Computed properties of TiNb5C3 (R3)

This crystal was built from TiTa5C3 (R3; itself made from Ta2C by substitution) by replacing Ta by Nb.

r2SCAN: meta-GGA DFT, gave the structure
HSE06: hybrid DFT, relaxed for itself
PBEsol: plane-wave DFT, relaxed for itself
SevenNet-0: machine-learned potential, relaxed for itself

Computing times, on virtual CPUs of a shared AMD EPYC server
Method | k-points | One run
r2SCAN | 7×7×7 | 82 s on 1 CPU
PBEsol | 7×7×7 | 51 s on 1 CPU
r2SCAN+SOC | 7×7×7 | 2.4 min on 4 CPUs
HSE06 | 7×7×7 | 85 s on 6 CPUs
SevenNet-0 | n/a | under 1 s on 1 CPU
One run is the wall time to compute the 9-atom cell from scratch, at fixed geometry with those k-points, plus any analysis of its bands, orbitals and charges, which differs between methods.

The formation energy's elemental references include diamond-cubic C. HSE06 tends to make a metal's bands too wide and its moments too large, so a GGA is often nearer to measurement. The density of states is a broadened average over interpolated bands, and can be 20% or more from the value at the Fermi level itself.

data_TiNb5C3
_symmetry_space_group_name_H-M 'R3'
_symmetry_Int_Tables_number 146
_cell_length_a 5.399
_cell_length_b 5.399
_cell_length_c 14.892
_cell_angle_alpha 90
_cell_angle_beta 90
_cell_angle_gamma 120
loop_
_atom_site_label
_atom_site_fract_x
_atom_site_fract_y
_atom_site_fract_z
C1 0.0011 0.3338 0.0007
Ti1 0 0 0.4149
Nb1 0.3316 0.3328 0.2496
Nb2 0 0 0.751
Nb3 0 0 0.0831

At 0 K, PBEsol finds it unstable against strain.

Method | Formation energy (eV/atom) | Volume per atom (Å³) | Density of states at E_F (states/eV per atom) | Highest phonon at Γ (cm⁻¹)
r2SCAN | −0.644 | 13.92 | 0.56 | n/a
HSE06 | −0.685 | 13.72 | 0.43 | n/a
PBEsol | −0.574 | 13.61 | 0.62 | 655
SevenNet-0 | −0.571 | 14.16 | n/a | 598

It has no band gap in r2SCAN, and the states at the Fermi level are mainly Nb d. It has none in HSE06 either.